Relaxed structures: CdZn3O4

One point defect at a time was put into CdZn3O4: O vacancy (site 3 of 8); Cd vacancy (site 2 of 2); Zn-on-Cd antisite (site 2 of 2). The perfect cell has 48 atoms. Its lattice was held, and the atoms relaxed.

CdZn3O4 (P3m1), relaxed in r2SCAN+D3(BJ):
{"group": "P3m1", "cell": {"a": 3.285, "c": 21.7}, "sites": [["Cd", "1a", 0, 0, 0.1316], ["Cd", "1b", "1/3", "2/3", 0.7498], ["O", "1a", 0, 0, 0.2329], ["O", "1a", 0, 0, 0.4691], ["O", "1a", 0, 0, 0.7044], ["O", "1a", 0, 0, 0.9692], ["O", "1b", "1/3", "2/3", 0.0862], ["O", "1b", "1/3", "2/3", 0.351], ["O", "1b", "1/3", "2/3", 0.5872], ["O", "1b", "1/3", "2/3", 0.8511], ["Zn", "1a", 0, 0, 0.3789], ["Zn", "1a", 0, 0, 0.6151], ["Zn", "1a", 0, 0, 0.8791], ["Zn", "1b", "1/3", "2/3", 0.2608], ["Zn", "1b", "1/3", "2/3", 0.4971], ["Zn", "1b", "1/3", "2/3", 0.997]]}

A neutral O vacancy (site 3 of 8) in CdZn3O4 (P3m1), 48-atom cell, relaxed in r2SCAN:
{"group": "P31m", "cell": {"a": 5.713, "c": 21.756}, "sites": [["Cd", "1a", 0, 0, 0.131], ["Cd", "2b", "1/3", "2/3", 0.1344], ["Cd", "3c", 0, 0.6629, 0.7476], ["O", "1a", 0, 0, 0.2328], ["O", "1a", 0, 0, 0.7039], ["O", "1a", 0, 0, 0.9691], ["O", "2b", "1/3", "2/3", 0.2363], ["O", "2b", "1/3", "2/3", 0.47], ["O", "2b", "1/3", "2/3", 0.7005], ["O", "2b", "1/3", "2/3", 0.9688], ["O", "3c", 0, 0.663, 0.0873], ["O", "3c", 0, 0.6666, 0.8494], ["O", "3c", 0, 0.6713, 0.5833], ["O", "3c", 0, 0.6756, 0.3546], ["Zn", "1a", 0, 0, 0.3946], ["Zn", "1a", 0, 0, 0.6148], ["Zn", "1a", 0, 0, 0.8785], ["Zn", "2b", "1/3", "2/3", 0.3791], ["Zn", "2b", "1/3", "2/3", 0.6107], ["Zn", "2b", "1/3", "2/3", 0.8784], ["Zn", "3c", 0, 0.6658, 0.9977], ["Zn", "3c", 0, 0.6721, 0.264], ["Zn", "3c", 0, 0.686, 0.4932]]}

A neutral O vacancy (site 3 of 8) in CdZn3O4 (P3m1), 48-atom cell, relaxed in PBE:
{"group": "P31m", "cell": {"a": 5.798, "c": 22.028}, "sites": [["Cd", "1a", 0, 0, 0.1309], ["Cd", "2b", "1/3", "2/3", 0.1336], ["Cd", "3c", 0, 0.6641, 0.7477], ["O", "1a", 0, 0, 0.2327], ["O", "1a", 0, 0, 0.7041], ["O", "1a", 0, 0, 0.9692], ["O", "2b", "1/3", "2/3", 0.2355], ["O", "2b", "1/3", "2/3", 0.4698], ["O", "2b", "1/3", "2/3", 0.7016], ["O", "2b", "1/3", "2/3", 0.9689], ["O", "3c", 0, 0.6639, 0.0876], ["O", "3c", 0, 0.6666, 0.8493], ["O", "3c", 0, 0.6706, 0.584], ["O", "3c", 0, 0.6745, 0.3542], ["Zn", "1a", 0, 0, 0.3935], ["Zn", "1a", 0, 0, 0.6148], ["Zn", "1a", 0, 0, 0.8784], ["Zn", "2b", "1/3", "2/3", 0.3788], ["Zn", "2b", "1/3", "2/3", 0.6118], ["Zn", "2b", "1/3", "2/3", 0.8783], ["Zn", "3c", 0, 0.6659, 0.9978], ["Zn", "3c", 0, 0.6715, 0.2633], ["Zn", "3c", 0, 0.6822, 0.4937]]}

A neutral O vacancy (site 3 of 8) in CdZn3O4 (P3m1), 48-atom cell, relaxed in r2SCAN+D3(BJ):
{"group": "P31m", "cell": {"a": 5.691, "c": 21.7}, "sites": [["Cd", "1a", 0, 0, 0.1311], ["Cd", "2b", "1/3", "2/3", 0.1346], ["Cd", "3c", 0, 0.6624, 0.7477], ["O", "1a", 0, 0, 0.2328], ["O", "1a", 0, 0, 0.704], ["O", "1a", 0, 0, 0.9691], ["O", "2b", "1/3", "2/3", 0.2365], ["O", "2b", "1/3", "2/3", 0.4702], ["O", "2b", "1/3", "2/3", 0.7002], ["O", "2b", "1/3", "2/3", 0.9687], ["O", "3c", 0, 0.6627, 0.0872], ["O", "3c", 0, 0.6666, 0.8493], ["O", "3c", 0, 0.6717, 0.5832], ["O", "3c", 0, 0.6762, 0.3548], ["Zn", "1a", 0, 0, 0.3951], ["Zn", "1a", 0, 0, 0.615], ["Zn", "1a", 0, 0, 0.8784], ["Zn", "2b", "1/3", "2/3", 0.3793], ["Zn", "2b", "1/3", "2/3", 0.6104], ["Zn", "2b", "1/3", "2/3", 0.8783], ["Zn", "3c", 0, 0.6657, 0.9976], ["Zn", "3c", 0, 0.6723, 0.2641], ["Zn", "3c", 0, 0.6886, 0.493]]}

A neutral Cd vacancy (site 2 of 2) in CdZn3O4 (P3m1), 48-atom cell, spin-polarized, relaxed in r2SCAN:
{"group": "P31m", "cell": {"a": 5.713, "c": 21.756}, "sites": [["Cd", "2b", "1/3", "2/3", 0.75], ["Cd", "3c", 0, 0.3302, 0.1305], ["O", "1a", 0, 0, 0.0839], ["O", "1a", 0, 0, 0.3514], ["O", "1a", 0, 0, 0.5861], ["O", "1a", 0, 0, 0.86], ["O", "2b", "1/3", "2/3", 0.0865], ["O", "2b", "1/3", "2/3", 0.3508], ["O", "2b", "1/3", "2/3", 0.5884], ["O", "2b", "1/3", "2/3", 0.8506], ["O", "3c", 0, 0.3289, 0.7049], ["O", "3c", 0, 0.3328, 0.2326], ["O", "3c", 0, 0.3346, 0.4693], ["O", "3c", 0, 0.3378, 0.9694], ["Zn", "1a", 0, 0, 0.2607], ["Zn", "1a", 0, 0, 0.4958], ["Zn", "1a", 0, 0, 0.9933], ["Zn", "2b", "1/3", "2/3", 0.2601], ["Zn", "2b", "1/3", "2/3", 0.4978], ["Zn", "2b", "1/3", "2/3", 0.9966], ["Zn", "3c", 0, 0.3284, 0.6169], ["Zn", "3c", 0, 0.3294, 0.8774], ["Zn", "3c", 0, 0.3342, 0.3787]]}

A neutral Cd vacancy (site 2 of 2) in CdZn3O4 (P3m1), 48-atom cell, spin-polarized, relaxed in PBE:
{"group": "P31m", "cell": {"a": 5.798, "c": 22.028}, "sites": [["Cd", "2b", "1/3", "2/3", 0.7493], ["Cd", "3c", 0, 0.3306, 0.1302], ["O", "1a", 0, 0, 0.0844], ["O", "1a", 0, 0, 0.3509], ["O", "1a", 0, 0, 0.5868], ["O", "1a", 0, 0, 0.861], ["O", "2b", "1/3", "2/3", 0.0868], ["O", "2b", "1/3", "2/3", 0.3505], ["O", "2b", "1/3", "2/3", 0.5883], ["O", "2b", "1/3", "2/3", 0.8504], ["O", "3c", 0, 0.3329, 0.232], ["O", "3c", 0, 0.3341, 0.4692], ["O", "3c", 0, 0.3342, 0.7052], ["O", "3c", 0, 0.3378, 0.9696], ["Zn", "1a", 0, 0, 0.2602], ["Zn", "1a", 0, 0, 0.4965], ["Zn", "1a", 0, 0, 0.9936], ["Zn", "2b", "1/3", "2/3", 0.2598], ["Zn", "2b", "1/3", "2/3", 0.4979], ["Zn", "2b", "1/3", "2/3", 0.9968], ["Zn", "3c", 0, 0.3294, 0.6176], ["Zn", "3c", 0, 0.3299, 0.8773], ["Zn", "3c", 0, 0.3339, 0.3786]]}

A neutral Cd vacancy (site 2 of 2) in CdZn3O4 (P3m1), 48-atom cell, spin-polarized, relaxed in r2SCAN+D3(BJ):
{"group": "P31m", "cell": {"a": 5.691, "c": 21.7}, "sites": [["Cd", "2b", "1/3", "2/3", 0.7495], ["Cd", "3c", 0, 0.3305, 0.1306], ["O", "1a", 0, 0, 0.0837], ["O", "1a", 0, 0, 0.3516], ["O", "1a", 0, 0, 0.586], ["O", "1a", 0, 0, 0.858], ["O", "2b", "1/3", "2/3", 0.0861], ["O", "2b", "1/3", "2/3", 0.3509], ["O", "2b", "1/3", "2/3", 0.5891], ["O", "2b", "1/3", "2/3", 0.8504], ["O", "3c", 0, 0.3231, 0.7055], ["O", "3c", 0, 0.3328, 0.2326], ["O", "3c", 0, 0.335, 0.4696], ["O", "3c", 0, 0.3372, 0.9689], ["Zn", "1a", 0, 0, 0.2608], ["Zn", "1a", 0, 0, 0.4959], ["Zn", "1a", 0, 0, 0.9932], ["Zn", "2b", "1/3", "2/3", 0.2602], ["Zn", "2b", "1/3", "2/3", 0.4985], ["Zn", "2b", "1/3", "2/3", 0.9962], ["Zn", "3c", 0, 0.3274, 0.6175], ["Zn", "3c", 0, 0.3288, 0.8768], ["Zn", "3c", 0, 0.3344, 0.379]]}

A neutral Zn-on-Cd antisite (site 2 of 2) in CdZn3O4 (P3m1), 48-atom cell, relaxed in r2SCAN:
{"group": "P31m", "cell": {"a": 5.713, "c": 21.756}, "sites": [["Cd", "2b", "1/3", "2/3", 0.7489], ["Cd", "3c", 0, 0.3355, 0.1301], ["O", "1a", 0, 0, 0.0857], ["O", "1a", 0, 0, 0.352], ["O", "1a", 0, 0, 0.5886], ["O", "1a", 0, 0, 0.84], ["O", "2b", "1/3", "2/3", 0.0838], ["O", "2b", "1/3", "2/3", 0.3517], ["O", "2b", "1/3", "2/3", 0.5916], ["O", "2b", "1/3", "2/3", 0.85], ["O", "3c", 0, 0.3089, 0.7092], ["O", "3c", 0, 0.3304, 0.9661], ["O", "3c", 0, 0.3334, 0.2324], ["O", "3c", 0, 0.3349, 0.4712], ["Zn", "1a", 0, 0, 0.261], ["Zn", "1a", 0, 0, 0.4984], ["Zn", "1a", 0, 0, 0.7467], ["Zn", "1a", 0, 0, 0.9961], ["Zn", "2b", "1/3", "2/3", 0.2609], ["Zn", "2b", "1/3", "2/3", 0.5005], ["Zn", "2b", "1/3", "2/3", 0.9937], ["Zn", "3c", 0, 0.3272, 0.8753], ["Zn", "3c", 0, 0.329, 0.6191], ["Zn", "3c", 0, 0.334, 0.3803]]}

A neutral Zn-on-Cd antisite (site 2 of 2) in CdZn3O4 (P3m1), 48-atom cell, relaxed in PBE:
{"group": "P31m", "cell": {"a": 5.798, "c": 22.028}, "sites": [["Cd", "2b", "1/3", "2/3", 0.7488], ["Cd", "3c", 0, 0.3351, 0.1298], ["O", "1a", 0, 0, 0.0859], ["O", "1a", 0, 0, 0.3517], ["O", "1a", 0, 0, 0.589], ["O", "1a", 0, 0, 0.8404], ["O", "2b", "1/3", "2/3", 0.0843], ["O", "2b", "1/3", "2/3", 0.3515], ["O", "2b", "1/3", "2/3", 0.5917], ["O", "2b", "1/3", "2/3", 0.8498], ["O", "3c", 0, 0.3095, 0.7097], ["O", "3c", 0, 0.3307, 0.9662], ["O", "3c", 0, 0.3334, 0.232], ["O", "3c", 0, 0.3347, 0.4712], ["Zn", "1a", 0, 0, 0.2605], ["Zn", "1a", 0, 0, 0.4985], ["Zn", "1a", 0, 0, 0.7467], ["Zn", "1a", 0, 0, 0.9961], ["Zn", "2b", "1/3", "2/3", 0.2605], ["Zn", "2b", "1/3", "2/3", 0.5004], ["Zn", "2b", "1/3", "2/3", 0.994], ["Zn", "3c", 0, 0.3278, 0.8753], ["Zn", "3c", 0, 0.3291, 0.6194], ["Zn", "3c", 0, 0.3339, 0.3801]]}

A neutral Zn-on-Cd antisite (site 2 of 2) in CdZn3O4 (P3m1), 48-atom cell, relaxed in r2SCAN+D3(BJ):
{"group": "P31m", "cell": {"a": 5.691, "c": 21.7}, "sites": [["Cd", "2b", "1/3", "2/3", 0.7491], ["Cd", "3c", 0, 0.3358, 0.1304], ["O", "1a", 0, 0, 0.0858], ["O", "1a", 0, 0, 0.3519], ["O", "1a", 0, 0, 0.5885], ["O", "1a", 0, 0, 0.8399], ["O", "2b", "1/3", "2/3", 0.0837], ["O", "2b", "1/3", "2/3", 0.3517], ["O", "2b", "1/3", "2/3", 0.5915], ["O", "2b", "1/3", "2/3", 0.8501], ["O", "3c", 0, 0.309, 0.7091], ["O", "3c", 0, 0.3302, 0.966], ["O", "3c", 0, 0.3334, 0.2324], ["O", "3c", 0, 0.3349, 0.4711], ["Zn", "1a", 0, 0, 0.261], ["Zn", "1a", 0, 0, 0.4983], ["Zn", "1a", 0, 0, 0.7467], ["Zn", "1a", 0, 0, 0.9963], ["Zn", "2b", "1/3", "2/3", 0.261], ["Zn", "2b", "1/3", "2/3", 0.5005], ["Zn", "2b", "1/3", "2/3", 0.9936], ["Zn", "3c", 0, 0.3269, 0.8753], ["Zn", "3c", 0, 0.3291, 0.619], ["Zn", "3c", 0, 0.334, 0.3803]]}
